Relaxed structures: Cs2AgInBr6

In Cs2AgInBr6, every Ag atom was replaced by Cu or Au. Each began in the structure of Cs2AgInBr6, and the atoms and the lattice relaxed within its symmetry.

Cs2AuInBr6 (I4/mmm), held on the lattice of Cs2AgInBr6, relaxed in PBE (VASP):
{"group": "I4/mmm", "cell": {"a": 7.929, "c": 11.208}, "sites": [["Au", "2b", 0, 0, 0.5], ["Br", "4e", 0, 0, 0.2717], ["Br", "8h", 0.2363, 0.2363, 0], ["Cs", "4d", 0, 0.5, 0.25], ["In", "2a", 0, 0, 0]]}
